Computed properties of Hf4Nb2CN5 (P-3m1)

The starting structure is that of HfN (P6_3/mmc), with 1/6 of the N replaced by C and 1/3 of the Hf replaced by Nb in one ordered arrangement.

Method
Structure relaxed by PBEsol in the program VASP. Relaxed separately: the machine-learned potential MACE-MPA-0 and LDA (Quantum ESPRESSO).

Computing times, on virtual CPUs of a shared server
Method | k-points | One run
PBEsol (VASP) | 11×11×2 | not given
LDA (Quantum ESPRESSO) | 11×11×2 | 2.7 min on 8 CPUs
rSCAN (VASP) | 11×11×2 | not given
MACE-MPA-0 | n/a | under 1 s on 1 CPU
One run is the wall time to compute the 12-atom cell from scratch, at fixed geometry with those k-points, plus any analysis of its bands, orbitals and charges, which differs between methods.

The formation energy's elemental references include diamond-cubic C. The density of states is a broadened average over interpolated bands, and can be 20% or more from the value at the Fermi level itself.

Structure
data_Hf4Nb2CN5
_symmetry_space_group_name_H-M 'P-3m1'
_symmetry_Int_Tables_number 164
_cell_length_a 3.081
_cell_length_b 3.081
_cell_length_c 16.289
_cell_angle_alpha 90
_cell_angle_beta 90
_cell_angle_gamma 120
loop_
_atom_site_label
_atom_site_fract_x
_atom_site_fract_y
_atom_site_fract_z
C1 0 0 0
N1 0 0 0.1722
N2 0 0 0.3326
N3 0 0 0.5
Nb1 0.3333 0.6667 0.2508
Hf1 0.6667 0.3333 0.0815
Hf2 0.6667 0.3333 0.4186

Stability
At 0 K, PBEsol finds no imaginary vibration at the zone centre.

Properties
Formation energy (eV/atom): PBEsol gives −1.556, MACE-MPA-0 gives −1.424, LDA gives −1.727
Bulk modulus (GPa): MACE-MPA-0 gives 289
Density of states within 0.4 eV of E_F (states/eV per atom): PBEsol gives 0.24, LDA gives 0.24